Relaxed structures: MnSnF6

In MnSnF6, every Sn atom was replaced by Ti, Ge, Hf or Pb. Each began in the structure of MnSnF6, and the atoms and the lattice relaxed within its symmetry.

MnSnF6 (P-1), spin-polarized, relaxed in HISS:
{"group": "P-1", "cell": {"a": 5.664, "b": 5.664, "c": 5.724, "alpha": 60.35, "beta": 90.0, "gamma": 60.0}, "sites": [["F", "2i", 0.2077, 0.0518, 0.2599], ["F", "2i", 0.2601, 0.0517, 0.7407], ["F", "2i", 0.3114, 0.4806, 0.2594], ["Mn", "1a", 0, 0, 0], ["Sn", "1f", 0.5, 0, 0.5]]}

MnTiF6 (P-1), spin-polarized, relaxed in HSE06:
{"group": "P-1", "cell": {"a": 5.621, "b": 5.623, "c": 7.949, "alpha": 89.97, "beta": 90.0, "gamma": 90.0}, "sites": [["F", "2i", 0.0112, 0.9997, 0.2655], ["F", "2i", 0.2296, 0.7607, 0.5058], ["F", "2i", 0.2392, 0.2296, 0.5055], ["F", "2i", 0.2628, 0.2683, 0.9945], ["F", "2i", 0.2683, 0.7372, 0.9942], ["F", "2i", 0.4887, 0.5003, 0.2345], ["Mn", "1a", 0, 0, 0], ["Mn", "1h", 0.5, 0.5, 0.5], ["Ti", "1b", 0, 0, 0.5], ["Ti", "1e", 0.5, 0.5, 0]]}

MnTiF6 (P-1), spin-polarized, relaxed in HISS:
{"group": "P-1", "cell": {"a": 5.613, "b": 5.613, "c": 7.937, "alpha": 90.0, "beta": 90.01, "gamma": 90.0}, "sites": [["F", "2i", 0.0118, 0.9996, 0.2659], ["F", "2i", 0.2277, 0.2404, 0.5057], ["F", "2i", 0.2403, 0.7722, 0.5061], ["F", "2i", 0.2644, 0.7325, 0.994], ["F", "2i", 0.2674, 0.2643, 0.9944], ["F", "2i", 0.4884, 0.5006, 0.2341], ["Mn", "1a", 0, 0, 0], ["Mn", "1h", 0.5, 0.5, 0.5], ["Ti", "1b", 0, 0, 0.5], ["Ti", "1e", 0.5, 0.5, 0]]}

MnGeF6 (P-1), spin-polarized, relaxed in HISS:
{"group": "P-1", "cell": {"a": 5.335, "b": 5.335, "c": 5.458, "alpha": 89.99, "beta": 60.75, "gamma": 60.0}, "sites": [["F", "2i", 0.0766, 0.2732, 0.7291], ["F", "2i", 0.0782, 0.1945, 0.2713], ["F", "2i", 0.456, 0.3494, 0.2707], ["Ge", "1g", 0, 0.5, 0.5], ["Mn", "1a", 0, 0, 0]]}

MnHfF6 (P-1), spin-polarized, relaxed in r2SCAN:
{"group": "P-1", "cell": {"a": 5.786, "b": 5.789, "c": 5.793, "alpha": 89.96, "beta": 60.08, "gamma": 60.03}, "sites": [["F", "2i", 0.0148, 0.2336, 0.2641], ["F", "2i", 0.024, 0.2596, 0.7471], ["F", "2i", 0.4876, 0.2755, 0.2516], ["Hf", "1g", 0, 0.5, 0.5], ["Mn", "1a", 0, 0, 0]]}

MnPbF6 (P-1), held on the lattice of MnSnF6, spin-polarized, relaxed in HISS:
{"group": "P-1", "cell": {"a": 5.663, "b": 5.663, "c": 5.723, "alpha": 90.0, "beta": 119.63, "gamma": 119.99}, "sites": [["F", "2i", 0.1046, 0.9108, 0.7807], ["F", "2i", 0.129, 0.8052, 0.2184], ["F", "2i", 0.4131, 0.3234, 0.219], ["Mn", "1a", 0, 0, 0], ["Pb", "1g", 0, 0.5, 0.5]]}
